Relaxed structures: Ga6AlAsSb6

One point defect at a time was put into Ga6AlAsSb6: Sb vacancy (site 1 of 6); Al-on-Sb antisite (site 5 of 6); As interstitial. The perfect cell has 42 atoms. Its lattice was held, and the atoms relaxed.

Ga6AlAsSb6 (R3m), relaxed in PBEsol:
{"group": "R3m", "cell": {"a": 4.285, "c": 73.426}, "sites": [["Al", "3a", 0, 0, 0.5714], ["As", "3a", 0, 0, 0.75], ["Ga", "3a", 0, 0, 0.0016], ["Ga", "3a", 0, 0, 0.1413], ["Ga", "3a", 0, 0, 0.2868], ["Ga", "3a", 0, 0, 0.4263], ["Ga", "3a", 0, 0, 0.7165], ["Ga", "3a", 0, 0, 0.8562], ["Sb", "3a", 0, 0, 0.0376], ["Sb", "3a", 0, 0, 0.1773], ["Sb", "3a", 0, 0, 0.3227], ["Sb", "3a", 0, 0, 0.4624], ["Sb", "3a", 0, 0, 0.6077], ["Sb", "3a", 0, 0, 0.8922]]}

A neutral Sb vacancy (site 1 of 6) in Ga6AlAsSb6 (R3m), 42-atom cell, relaxed in PBEsol:
41
Lattice="0 -7.4213 0 -6.427 -3.7106 0 -2.1423 -1.2369 -24.4754" pbc="T T T"
Sb -6.424 -8.623 -21.952
Sb -2.11 -1.252 -21.952
Sb -4.309 -4.961 -21.939
Ga -4.289 -7.418 -20.978
Ga -6.426 -3.716 -20.978
Ga -2.128 -3.702 -20.976
As -6.427 -11.113 -18.486
As -4.268 -7.431 -18.486
As -2.153 -3.717 -18.485
Ga -6.423 -6.182 -17.755
Ga -2.143 -6.182 -17.728
Ga -4.283 -2.476 -17.728
Sb -6.422 -6.181 -15.046
Sb -2.146 -6.182 -15.032
Sb -4.284 -2.479 -15.032
Ga -6.427 -8.656 -14.105
Ga -4.286 -4.948 -14.076
Ga -2.14 -1.238 -14.105
Sb -6.428 -8.657 -11.428
Sb -4.287 -4.949 -11.388
Sb -2.142 -1.238 -11.428
Ga -6.441 -11.124 -10.469
Ga -4.285 -7.438 -10.469
Ga -2.131 -3.704 -10.469
Sb -6.464 -11.113 -7.79
Sb -4.286 -7.463 -7.79
Sb -2.112 -3.693 -7.79
Al -6.375 -6.154 -6.819
Al -2.2 -6.154 -6.814
Al -4.288 -2.539 -6.814
Sb -6.293 -6.107 -4.116
Sb -2.289 -6.106 -4.111
Sb -4.29 -2.64 -4.111
Ga -6.433 -8.661 -3.42
Ga -2.147 -1.241 -3.42
Ga -4.295 -4.954 -2.504
Sb -6.424 -8.657 -0.803
Sb -2.14 -1.235 -0.803
Ga -4.281 -7.071 -0.184
Ga -6.122 -3.883 -0.184
Ga -2.43 -3.876 -0.166

A neutral Al-on-Sb antisite (site 5 of 6) in Ga6AlAsSb6 (R3m), 42-atom cell, relaxed in PBEsol:
42
Lattice="0 -7.4213 0 -6.427 -3.7106 0 -2.1423 -1.2369 -24.4754" pbc="T T T"
Ga -6.429 -8.659 -24.341
Ga -2.143 -8.656 -24.341
Ga -4.283 -4.949 -24.341
Sb -6.432 -8.661 -21.704
Sb -2.143 -8.653 -21.704
Sb -4.281 -4.95 -21.704
Ga -4.289 -7.424 -20.785
Ga -6.424 -3.713 -20.785
Ga -2.143 -3.707 -20.785
As -4.286 -7.422 -18.336
As -6.426 -3.711 -18.335
As -2.143 -3.71 -18.335
Ga -6.427 -6.185 -17.631
Ga -4.285 -2.474 -17.631
Ga -2.143 -6.185 -17.541
Sb -6.427 -6.185 -14.964
Al -2.143 -6.185 -15.033
Sb -4.285 -2.474 -14.964
Ga -6.535 -8.721 -14.153
Ga -2.143 -8.535 -14.153
Ga -4.179 -5.009 -14.153
Sb -6.415 -8.651 -11.503
Sb -4.295 -4.941 -11.503
Sb -2.142 -1.249 -11.503
Ga -6.443 -11.122 -10.58
Ga -4.267 -7.411 -10.58
Ga -2.142 -3.73 -10.58
Sb -6.428 -11.131 -7.926
Sb -4.283 -7.42 -7.926
Sb -2.141 -3.712 -7.926
Al -6.426 -6.184 -7.005
Al -2.142 -6.184 -6.999
Al -4.284 -2.474 -7.005
Sb -6.427 -6.183 -4.332
Sb -2.143 -6.185 -4.328
Sb -4.284 -2.474 -4.332
Ga -6.426 -8.658 -3.423
Ga -4.285 -4.947 -3.419
Ga -2.142 -1.238 -3.419
Sb -6.427 -8.658 -0.782
Sb -4.285 -4.948 -0.776
Sb -2.143 -1.237 -0.776

A neutral Al-on-Sb antisite (site 5 of 6) in Ga6AlAsSb6 (R3m), 42-atom cell, relaxed in r2SCAN:
42
Lattice="0 -7.4462 0 -6.4486 -3.7231 0 -2.1495 -1.241 -24.5539" pbc="T T T"
Ga -6.45 -8.688 -24.423
Ga -2.15 -8.686 -24.423
Ga -4.298 -4.965 -24.423
Sb -6.453 -8.69 -21.777
Sb -2.15 -8.683 -21.777
Sb -4.296 -4.966 -21.777
Ga -4.303 -7.448 -20.858
Ga -6.446 -3.725 -20.857
Ga -2.15 -3.72 -20.857
As -4.302 -7.448 -18.407
As -6.446 -3.725 -18.406
As -2.15 -3.72 -18.406
Ga -6.449 -6.205 -17.69
Ga -4.299 -2.482 -17.69
Ga -2.15 -6.206 -17.583
Al -2.15 -6.205 -15.071
Sb -6.448 -6.206 -15.016
Sb -4.299 -2.482 -15.016
Ga -6.554 -8.748 -14.191
Ga -2.149 -8.566 -14.192
Ga -4.194 -5.025 -14.192
Sb -6.439 -8.682 -11.531
Sb -4.307 -4.959 -11.531
Sb -2.149 -1.25 -11.531
Ga -6.462 -11.161 -10.609
Ga -4.284 -7.438 -10.609
Ga -2.149 -3.739 -10.609
Sb -6.449 -11.168 -7.944
Sb -4.298 -7.445 -7.944
Sb -2.149 -3.724 -7.944
Al -6.448 -6.205 -7.028
Al -2.149 -6.205 -7.023
Al -4.298 -2.482 -7.028
Sb -6.449 -6.205 -4.347
Sb -2.15 -6.205 -4.344
Sb -4.299 -2.482 -4.347
Ga -6.448 -8.687 -3.435
Ga -4.3 -4.964 -3.432
Ga -2.15 -1.242 -3.432
Sb -6.449 -8.687 -0.785
Sb -4.299 -4.964 -0.781
Sb -2.15 -1.241 -0.781

A neutral As interstitial in Ga6AlAsSb6 (R3m), 42-atom cell, relaxed in PBEsol:
43
Lattice="0 -7.4213 0 -6.427 -3.7106 0 -2.1423 -1.2369 -24.4754" pbc="T T T"
Ga -2.153 -8.656 -24.337
Ga -6.428 -8.649 -24.343
Ga -4.304 -4.938 -24.27
Sb -6.43 -8.654 -21.723
Sb -2.153 -8.651 -21.715
Sb -4.3 -4.942 -21.666
Ga -6.447 -11.119 -20.822
Ga -4.296 -7.424 -20.821
Ga -2.141 -3.704 -20.848
As -6.444 -11.118 -18.382
As -4.301 -7.421 -18.381
As -2.145 -3.707 -18.414
Ga -6.448 -6.174 -17.72
Ga -2.164 -6.17 -17.719
Ga -4.279 -2.48 -17.73
Sb -6.461 -6.174 -15.087
Sb -2.171 -6.16 -15.086
Sb -4.251 -2.496 -15.1
Ga -6.396 -8.677 -14.312
Ga -2.158 -8.616 -14.193
Ga -4.331 -4.957 -14.188
Sb -6.434 -8.655 -11.695
Sb -2.202 -8.542 -11.564
Sb -4.416 -4.956 -11.561
Ga -2.259 -3.644 -10.976
Ga -6.483 -11.069 -10.586
Ga -4.367 -7.407 -10.586
Sb -1.133 -4.293 -8.772
Sb -4.227 -7.368 -7.899
Sb -6.445 -3.786 -7.899
Al -4.379 -9.84 -6.911
Al -6.455 -6.244 -6.869
Al -2.104 -6.129 -6.867
As -2.316 -3.61 -6.477
Sb -4.376 -9.84 -4.219
Sb -6.377 -6.154 -4.2
Sb -2.143 -6.241 -4.198
Ga -6.49 -8.62 -3.295
Ga -4.248 -4.901 -3.343
Ga -2.161 -1.291 -3.343
Sb -6.456 -8.639 -0.689
Sb -4.278 -4.93 -0.723
Sb -2.15 -1.253 -0.724

A neutral As interstitial in Ga6AlAsSb6 (R3m), 42-atom cell, relaxed in r2SCAN:
43
Lattice="0 -7.4462 0 -6.4486 -3.7231 0 -2.1495 -1.241 -24.5539" pbc="T T T"
Ga -6.457 -8.675 -24.413
Ga -2.166 -8.681 -24.408
Ga -4.326 -4.95 -24.352
Sb -6.454 -8.682 -21.787
Sb -2.162 -8.68 -21.78
Sb -4.317 -4.957 -21.74
Ga -6.468 -11.157 -20.89
Ga -4.311 -7.446 -20.891
Ga -2.152 -3.717 -20.915
As -2.151 -3.721 -18.479
As -6.463 -11.158 -18.448
As -4.312 -7.446 -18.449
Ga -6.467 -6.197 -17.776
Ga -2.168 -6.193 -17.774
Ga -4.29 -2.489 -17.785
Sb -4.263 -2.506 -15.151
Sb -6.477 -6.203 -15.138
Sb -2.169 -6.184 -15.136
Ga -6.41 -8.712 -14.352
Ga -2.158 -8.648 -14.248
Ga -4.341 -4.98 -14.245
Sb -6.425 -8.701 -11.73
Sb -2.187 -8.584 -11.609
Sb -4.41 -4.984 -11.608
Ga -2.241 -3.672 -11.054
Ga -6.482 -11.126 -10.616
Ga -4.352 -7.44 -10.619
Sb -1.182 -4.282 -8.817
Sb -4.245 -7.395 -7.912
Sb -6.466 -3.795 -7.909
Al -4.413 -9.861 -6.889
Al -6.488 -6.266 -6.887
Al -2.117 -6.14 -6.887
As -2.345 -3.61 -6.565
Sb -4.398 -9.868 -4.201
Sb -2.156 -6.251 -4.209
Sb -6.409 -6.173 -4.21
Ga -6.518 -8.645 -3.293
Ga -4.275 -4.922 -3.346
Ga -2.171 -1.28 -3.346
Sb -6.484 -8.665 -0.682
Sb -4.301 -4.945 -0.719
Sb -2.164 -1.249 -0.72
